Relaxed structures: Ga5Al3P5As3

In Ga5Al3P5As3, one P atom in 10 (site 5 of 5) was replaced by S or Se. All runs used one cell of 32 atoms, in which the atoms and the lattice relaxed.

Ga5Al3P5As3 (Pm), relaxed in vdW-DF2 (VASP):
{"group": "Pm", "cell": {"a": 8.173, "b": 4.054, "c": 11.506, "beta": 90.74}, "sites": [["Al", "1a", 0.6364, 0, 0.9369], ["Al", "1b", 0.3862, 0.5, 0.695], ["Al", "1b", 0.6087, 0.5, 0.3054], ["As", "1a", 0.3736, 0, 0.5652], ["As", "1a", 0.6198, 0, 0.4336], ["As", "1b", 0.8738, 0.5, 0.6944], ["Ga", "1a", 0.1217, 0, 0.4278], ["Ga", "1a", 0.3734, 0, 0.0626], ["Ga", "1a", 0.8769, 0, 0.5602], ["Ga", "1b", 0.1342, 0.5, 0.8241], ["Ga", "1b", 0.8718, 0.5, 0.1833], ["P", "1a", 0.1144, 0, 0.9473], ["P", "1a", 0.886, 0, 0.0565], ["P", "1b", 0.1322, 0.5, 0.3024], ["P", "1b", 0.359, 0.5, 0.1896], ["P", "1b", 0.6319, 0.5, 0.8158]]}

Ga5Al3P5As3 (Pm), relaxed in r2SCAN+D4 (our DFT code):
{"group": "Pm", "cell": {"a": 7.909, "b": 3.898, "c": 11.082, "beta": 91.11}, "sites": [["Al", "1a", 0.383, 0, 0.6938], ["Al", "1a", 0.6127, 0, 0.3053], ["Al", "1b", 0.634, 0.5, 0.9381], ["As", "1a", 0.8752, 0, 0.6936], ["As", "1b", 0.3728, 0.5, 0.5615], ["As", "1b", 0.6205, 0.5, 0.4366], ["Ga", "1a", 0.1307, 0, 0.8241], ["Ga", "1a", 0.8762, 0, 0.183], ["Ga", "1b", 0.1211, 0.5, 0.4281], ["Ga", "1b", 0.3701, 0.5, 0.0639], ["Ga", "1b", 0.8782, 0.5, 0.5607], ["P", "1a", 0.1303, 0, 0.304], ["P", "1a", 0.3569, 0, 0.1894], ["P", "1a", 0.6351, 0, 0.8131], ["P", "1b", 0.1152, 0.5, 0.9463], ["P", "1b", 0.888, 0.5, 0.0584]]}

Ga5Al3P5As3 (Pm), relaxed in HSE06 (our DFT code):
{"group": "Pm", "cell": {"a": 7.949, "b": 3.918, "c": 11.161, "beta": 91.1}, "sites": [["Al", "1a", 0.6342, 0, 0.9375], ["Al", "1b", 0.3834, 0.5, 0.6937], ["Al", "1b", 0.6126, 0.5, 0.3055], ["As", "1a", 0.3741, 0, 0.5613], ["As", "1a", 0.6196, 0, 0.4369], ["As", "1b", 0.8737, 0.5, 0.6941], ["Ga", "1a", 0.1219, 0, 0.428], ["Ga", "1a", 0.3699, 0, 0.0645], ["Ga", "1a", 0.8775, 0, 0.561], ["Ga", "1b", 0.13, 0.5, 0.8244], ["Ga", "1b", 0.8767, 0.5, 0.1824], ["P", "1a", 0.1146, 0, 0.9468], ["P", "1a", 0.8881, 0, 0.0575], ["P", "1b", 0.1314, 0.5, 0.3035], ["P", "1b", 0.357, 0.5, 0.1901], ["P", "1b", 0.6354, 0.5, 0.8127]]}

Ga5Al3P5As3 (Pm), relaxed in LDA (CP2K):
{"group": "Pm", "cell": {"a": 7.861, "b": 3.877, "c": 11.012, "beta": 91.06}, "sites": [["Al", "1a", 0.3823, 0, 0.6943], ["Al", "1a", 0.6135, 0, 0.3047], ["Al", "1b", 0.6332, 0.5, 0.9385], ["As", "1a", 0.8762, 0, 0.6932], ["As", "1b", 0.3721, 0.5, 0.5621], ["As", "1b", 0.6213, 0.5, 0.4359], ["Ga", "1a", 0.1308, 0, 0.8245], ["Ga", "1a", 0.8765, 0, 0.1828], ["Ga", "1b", 0.1211, 0.5, 0.4278], ["Ga", "1b", 0.3697, 0.5, 0.0642], ["Ga", "1b", 0.8788, 0.5, 0.5604], ["P", "1a", 0.1298, 0, 0.3041], ["P", "1a", 0.3574, 0, 0.1891], ["P", "1a", 0.6344, 0, 0.8136], ["P", "1b", 0.1156, 0.5, 0.9463], ["P", "1b", 0.8874, 0.5, 0.0586]]}

S substituting for P (site 5 of 5) in Ga5Al3P5As3 (Pm), 1 in 10, relaxed in r2SCAN (our DFT code):
32
Lattice="0 -7.8159 0 7.984 0 -0.0702 -0.2397 3.9079 11.1189" pbc="T T T"
P 7.087 -3.907 0.592
Ga 2.994 -3.829 0.624
Ga 2.994 -0.079 0.624
P 7.087 -0.001 0.592
S 2.955 -5.862 2.017
Ga 6.942 -5.862 1.961
Ga 6.946 -1.954 1.985
P 2.786 -1.954 2.121
Al 4.859 -5.862 3.315
P 0.955 -1.954 3.393
Al 4.823 -1.954 3.363
P 0.809 -5.862 3.455
Ga 0.825 -3.906 4.78
As 4.83 -3.923 4.802
Ga 0.825 -0.002 4.78
As 4.83 0.015 4.802
As 2.836 -3.916 6.211
Ga 6.861 -3.896 6.185
As 2.836 0.008 6.211
Ga 6.861 -0.012 6.185
Al 2.869 -1.954 7.676
As 6.772 -1.954 7.675
Al 2.897 1.954 7.691
As 6.841 1.954 7.651
P 4.841 -1.954 9.011
P 4.903 1.954 8.973
Ga 0.834 -1.954 9.14
Ga 0.871 1.954 9.168
Al 4.872 -3.921 10.366
Al 4.872 0.013 10.366
P 0.698 -3.894 10.533
P 0.698 -0.014 10.533

S substituting for P (site 5 of 5) in Ga5Al3P5As3 (Pm), 1 in 10, relaxed in PBEsol (our DFT code):
32
Lattice="0 -7.7972 0 7.9821 0 -0.0617 -0.2284 3.8986 11.0467" pbc="T T T"
P 7.072 -3.895 0.589
Ga 2.981 -3.828 0.636
Ga 2.981 -0.07 0.636
P 7.072 -0.004 0.589
Ga 6.939 -5.848 1.934
Ga 6.94 -1.949 1.97
S 2.895 -5.848 2.076
P 2.791 -1.949 2.114
Al 4.877 -5.848 3.31
Al 4.834 -1.949 3.339
P 0.865 -5.848 3.365
P 0.945 -1.949 3.361
Ga 0.837 -3.903 4.727
Ga 0.837 0.004 4.727
As 4.849 -3.91 4.786
As 4.849 0.011 4.786
As 2.833 -3.909 6.167
Ga 6.884 -3.905 6.151
As 2.833 0.01 6.167
Ga 6.884 0.006 6.151
Al 2.874 -1.949 7.63
As 6.813 -1.949 7.618
As 6.853 1.949 7.636
Al 2.892 1.949 7.652
P 4.86 -1.949 8.931
P 4.888 1.949 8.934
Ga 0.853 -1.949 9.089
Ga 0.885 1.949 9.131
Al 4.863 -3.896 10.306
Al 4.863 -0.002 10.306
P 0.707 -3.881 10.473
P 0.707 -0.018 10.473

S substituting for P (site 5 of 5) in Ga5Al3P5As3 (Pm), 1 in 10, relaxed in vdW-DF2 (VASP):
32
Lattice="0 -8.1054 0 8.2324 0 -0.0557 -0.2235 4.0527 11.5151" pbc="T T T"
P 7.295 -4.057 0.616
Ga 3.122 -3.948 0.622
Ga 3.122 -0.104 0.622
P 7.295 0.005 0.616
S 3.153 -6.079 2.03
Ga 7.147 -6.079 2.084
Ga 7.128 -2.026 2.075
P 2.891 -2.026 2.21
Al 4.99 -6.079 3.44
P 0.999 -2.026 3.502
Al 4.94 -2.026 3.503
P 0.865 -6.079 3.576
Ga 0.85 -4.06 4.943
Ga 0.85 0.007 4.943
As 4.977 -4.068 4.957
As 4.977 0.016 4.957
Ga 7.073 -4.031 6.42
Ga 7.073 -0.021 6.42
As 2.929 -4.06 6.48
As 2.929 0.007 6.48
As 7.053 2.026 7.937
Al 2.996 -2.026 7.976
As 6.982 -2.026 7.984
Al 3.023 2.026 7.981
P 5.051 2.026 9.328
P 4.979 -2.026 9.384
Ga 0.904 -2.026 9.477
Ga 0.931 2.026 9.49
Al 5.075 -4.07 10.727
Al 5.075 0.017 10.727
P 0.734 -4.041 10.922
P 0.734 -0.012 10.922

S substituting for P (site 5 of 5) in Ga5Al3P5As3 (Pm), 1 in 10, relaxed in r2SCAN+D4 (our DFT code):
32
Lattice="0 -7.7833 0 7.9543 0 -0.0713 -0.2407 3.8916 11.0722" pbc="T T T"
P 7.059 -3.89 0.589
Ga 2.981 -3.815 0.622
Ga 2.981 -0.077 0.622
P 7.059 -0.002 0.589
Ga 6.913 -5.837 1.948
S 2.928 -5.837 2.02
Ga 6.918 -1.946 1.975
P 2.775 -1.946 2.111
Al 4.842 -5.837 3.3
Al 4.807 -1.946 3.345
P 0.814 -5.837 3.431
P 0.949 -1.946 3.378
Ga 0.823 -3.89 4.758
As 4.813 -3.906 4.781
Ga 0.823 -0.002 4.758
As 4.813 0.014 4.781
As 2.824 -3.9 6.185
Ga 6.837 -3.883 6.156
As 2.824 0.009 6.185
Ga 6.837 -0.009 6.156
Al 2.856 -1.946 7.645
As 6.75 -1.946 7.638
As 6.817 1.946 7.62
Al 2.883 1.946 7.661
P 4.882 1.946 8.936
P 4.823 -1.946 8.97
Ga 0.831 -1.946 9.1
Ga 0.868 1.946 9.131
Al 4.849 -3.902 10.324
Al 4.849 0.011 10.324
P 0.694 -3.877 10.488
P 0.694 -0.015 10.488

S substituting for P (site 5 of 5) in Ga5Al3P5As3 (Pm), 1 in 10, relaxed in HSE06 (our DFT code):
32
Lattice="0 -7.8233 0 7.9919 0 -0.0714 -0.2413 3.9116 11.1548" pbc="T T T"
P 7.098 -3.911 0.582
Ga 3.003 -3.839 0.638
Ga 3.003 -0.073 0.638
P 7.098 -0.001 0.582
S 2.954 -5.867 2.026
Ga 6.947 -5.867 1.961
Ga 6.958 -1.956 1.98
P 2.792 -1.956 2.135
Al 4.862 -5.867 3.321
P 0.963 -1.956 3.396
Al 4.828 -1.956 3.38
P 0.808 -5.867 3.463
Ga 0.822 -3.91 4.789
As 4.827 -3.929 4.823
Ga 0.822 -0.001 4.789
As 4.827 0.017 4.823
As 2.843 -3.919 6.222
Ga 6.862 -3.897 6.21
As 2.843 0.008 6.222
Ga 6.862 -0.014 6.21
Al 2.873 -1.956 7.696
As 6.767 -1.956 7.711
Al 2.903 1.956 7.709
As 6.841 1.956 7.68
P 4.844 -1.956 9.037
P 4.911 1.956 8.993
Ga 0.83 -1.956 9.177
Ga 0.868 1.956 9.202
Al 4.877 -3.926 10.393
Al 4.877 0.014 10.393
P 0.699 -3.899 10.575
P 0.699 -0.012 10.575

S substituting for P (site 5 of 5) in Ga5Al3P5As3 (Pm), 1 in 10, relaxed in LDA (CP2K):
32
Lattice="0 -7.7424 0 7.9172 0 -0.0553 -0.2182 3.8712 10.9675" pbc="T T T"
P 7.009 -3.868 0.591
Ga 2.959 -3.805 0.635
Ga 2.959 -0.066 0.635
P 7.009 -0.004 0.591
Ga 6.883 -5.807 1.928
Ga 6.886 -1.936 1.963
S 2.884 -5.807 2.059
P 2.78 -1.936 2.099
P 0.861 -5.807 3.343
Al 4.846 -5.807 3.292
P 0.941 -1.936 3.339
Al 4.804 -1.936 3.32
Ga 0.835 -3.876 4.695
As 4.817 -3.882 4.749
Ga 0.835 0.005 4.695
As 4.817 0.01 4.749
As 2.812 -3.881 6.132
Ga 6.834 -3.877 6.11
As 2.812 0.01 6.132
Ga 6.834 0.006 6.11
Al 2.852 -1.936 7.577
As 6.767 -1.936 7.565
Al 2.868 1.936 7.599
As 6.803 1.936 7.582
P 4.819 -1.936 8.876
P 4.844 1.936 8.878
Ga 0.854 -1.936 9.023
Ga 0.883 1.936 9.062
Al 4.827 -3.869 10.237
Al 4.827 -0.002 10.237
P 0.713 -3.854 10.397
P 0.713 -0.018 10.397

Se substituting for P (site 5 of 5) in Ga5Al3P5As3 (Pm), 1 in 10, relaxed in r2SCAN (our DFT code):
32
Lattice="0 -7.837 0 8.0003 0 -0.0629 -0.2298 3.9185 11.1471" pbc="T T T"
P 7.097 -3.914 0.593
Ga 2.988 -3.778 0.585
Ga 2.988 -0.141 0.585
P 7.097 -0.004 0.593
Ga 6.958 -5.878 1.956
Ga 6.961 -1.959 1.991
Se 2.925 -5.878 2.059
P 2.798 -1.959 2.128
Al 4.958 -5.878 3.409
P 0.959 -1.959 3.393
Al 4.841 -1.959 3.37
P 0.787 -5.878 3.484
Ga 0.828 -3.902 4.8
As 4.861 -3.91 4.842
Ga 0.828 -0.016 4.8
As 4.861 -0.009 4.842
As 2.846 -3.925 6.231
Ga 6.89 -3.888 6.221
As 2.846 0.007 6.231
Ga 6.89 -0.03 6.221
Al 2.881 -1.959 7.7
As 6.803 -1.959 7.725
Al 2.908 1.959 7.711
As 6.858 1.959 7.655
P 4.854 -1.959 9.041
P 4.924 1.959 8.986
Ga 0.853 -1.959 9.174
Ga 0.864 1.959 9.165
Al 4.889 -3.938 10.385
Al 4.889 0.02 10.385
P 0.698 -3.919 10.543
P 0.698 0.001 10.543

Se substituting for P (site 5 of 5) in Ga5Al3P5As3 (Pm), 1 in 10, relaxed in PBEsol (our DFT code):
32
Lattice="0 -7.8208 0 7.9904 0 -0.0636 -0.231 3.9104 11.0951" pbc="T T T"
P 7.088 -3.905 0.594
Ga 2.977 -3.767 0.579
Ga 2.977 -0.144 0.579
P 7.088 -0.006 0.594
Ga 6.955 -5.866 1.94
Ga 6.954 -1.955 1.98
Se 2.875 -5.866 2.06
P 2.792 -1.955 2.114
Al 4.838 -1.955 3.338
Al 4.949 -5.866 3.389
P 0.953 -1.955 3.377
P 0.819 -5.866 3.454
Ga 0.833 -3.892 4.774
As 4.853 -3.898 4.818
Ga 0.833 -0.019 4.774
As 4.853 -0.012 4.818
As 2.837 -3.918 6.206
Ga 6.883 -3.888 6.184
As 2.837 0.007 6.206
Ga 6.883 -0.022 6.184
As 6.852 1.955 7.622
Al 2.879 -1.955 7.674
As 6.81 -1.955 7.678
Al 2.9 1.955 7.69
P 4.858 -1.955 8.994
P 4.914 1.955 8.955
Ga 0.854 -1.955 9.134
Ga 0.861 1.955 9.129
Al 4.879 -3.925 10.344
Al 4.879 0.014 10.344
P 0.694 -3.91 10.49
P 0.694 0 10.49

Se substituting for P (site 5 of 5) in Ga5Al3P5As3 (Pm), 1 in 10, relaxed in vdW-DF2 (VASP):
32
Lattice="0 -8.1321 0 8.2607 0 -0.0381 -0.1996 4.066 11.5507" pbc="T T T"
P 7.311 -4.064 0.62
Ga 3.113 -3.91 0.594
Ga 3.113 -0.156 0.594
P 7.311 -0.002 0.62
Se 3.073 -6.099 2.138
Ga 7.164 -6.099 2.065
Ga 7.157 -2.033 2.089
P 2.915 -2.033 2.213
P 1.014 -2.033 3.499
Al 4.976 -2.033 3.511
P 0.838 -6.099 3.592
Al 5.113 -6.099 3.561
Ga 0.873 -4.054 4.972
As 5.034 -4.054 5.006
Ga 0.873 -0.012 4.972
As 5.034 -0.012 5.006
As 2.959 -4.073 6.508
Ga 7.123 -4.029 6.468
As 2.959 0.007 6.508
Ga 7.123 -0.037 6.468
Al 3.025 -2.033 8.004
As 7.043 -2.033 8.046
Al 3.048 2.033 8.01
As 7.091 2.033 7.96
P 5.014 -2.033 9.419
P 5.084 2.033 9.357
Ga 0.941 -2.033 9.515
Ga 0.94 2.033 9.492
Al 5.109 -4.086 10.761
Al 5.109 0.02 10.761
P 0.75 -4.068 10.936
P 0.75 0.002 10.936

Se substituting for P (site 5 of 5) in Ga5Al3P5As3 (Pm), 1 in 10, relaxed in r2SCAN+D4 (our DFT code):
32
Lattice="0 -7.8044 0 7.971 0 -0.0648 -0.2319 3.9022 11.1017" pbc="T T T"
P 7.07 -3.897 0.59
Ga 2.978 -3.762 0.582
Ga 2.978 -0.14 0.582
P 7.07 -0.005 0.59
Ga 6.93 -5.853 1.944
Ga 6.934 -1.951 1.981
Se 2.909 -5.853 2.051
P 2.786 -1.951 2.119
Al 4.941 -5.853 3.393
P 0.953 -1.951 3.38
Al 4.823 -1.951 3.353
P 0.785 -5.853 3.467
Ga 0.824 -3.886 4.779
As 4.842 -3.893 4.821
Ga 0.824 -0.016 4.779
As 4.842 -0.009 4.821
As 2.833 -3.909 6.204
Ga 6.865 -3.872 6.193
As 2.833 0.007 6.204
Ga 6.865 -0.03 6.193
As 6.834 1.951 7.622
Al 2.867 -1.951 7.668
As 6.777 -1.951 7.692
Al 2.895 1.951 7.681
P 4.905 1.951 8.948
P 4.834 -1.951 9.003
Ga 0.848 -1.951 9.136
Ga 0.861 1.951 9.128
Al 4.866 -3.922 10.344
Al 4.866 0.02 10.344
P 0.694 -3.903 10.5
P 0.694 0 10.5

Se substituting for P (site 5 of 5) in Ga5Al3P5As3 (Pm), 1 in 10, relaxed in LDA (CP2K):
32
Lattice="0 -7.7636 0 7.9323 0 -0.0544 -0.217 3.8818 11.0101" pbc="T T T"
P 7.023 -3.876 0.59
Ga 2.959 -3.747 0.587
Ga 2.959 -0.135 0.587
P 7.023 -0.006 0.59
Ga 6.901 -5.823 1.925
Ga 6.901 -1.941 1.967
Se 2.89 -5.823 2.058
P 2.786 -1.941 2.107
P 0.943 -1.941 3.346
Al 4.816 -1.941 3.326
P 0.812 -5.823 3.409
Al 4.939 -5.823 3.382
Ga 0.827 -3.867 4.729
Ga 0.827 -0.014 4.729
As 4.836 -3.869 4.789
As 4.836 -0.013 4.789
As 2.815 -3.89 6.159
Ga 6.849 -3.859 6.151
As 2.815 0.008 6.159
Ga 6.849 -0.023 6.151
Al 2.855 -1.941 7.61
As 6.777 -1.941 7.632
Al 2.876 1.941 7.627
As 6.816 1.941 7.578
P 4.817 -1.941 8.926
P 4.87 1.941 8.89
Ga 0.863 -1.941 9.069
Ga 0.868 1.941 9.066
Al 4.843 -3.895 10.265
Al 4.843 0.013 10.265
P 0.706 -3.881 10.417
P 0.706 -0.001 10.417
